Computed properties of ScTaS4 (P-6m2)

ScTaS4 was built from ScNbS4 (P-6m2; itself made from MoS2 by substitution) by replacing Nb by Ta.

Structure relaxed by PBE+D3(BJ) in the program GPAW.

Computing times, on virtual CPUs of a shared server
Method | k-points | One run
PBE+D3(BJ) (GPAW) | 12×12×3 | 2.1 min on 2 CPUs
One run is the wall time to compute the 6-atom cell from scratch, at fixed geometry with those k-points, plus any analysis of its bands, orbitals and charges, which differs between methods.

A machine-learned potential finds that this structure, once disturbed, distorts and gains at least 29 meV per atom. The density of states is a broadened average over interpolated bands, and can be 20% or more from the value at the Fermi level itself. The formation energy's elemental references include the S8 molecule.

Formation energy (eV/atom): PBE+D3(BJ) gives −1.185
Volume per atom (Å³): PBE+D3(BJ) gives 19.31
Density of states at E_F (states/eV per atom): PBE+D3(BJ) gives 0.62

It has no band gap in PBE+D3(BJ), and the states at the Fermi level are mainly S p and Ta d.

Hexagonal, P-6m2 (No. 187), with a = 3.496 Å, c = 10.948 Å
S 2i (2/3, 1/3, 0.3681), 2h (1/3, 2/3, 0.1361)
Sc 1d (1/3, 2/3, 1/2)
Ta 1e (2/3, 1/3, 0)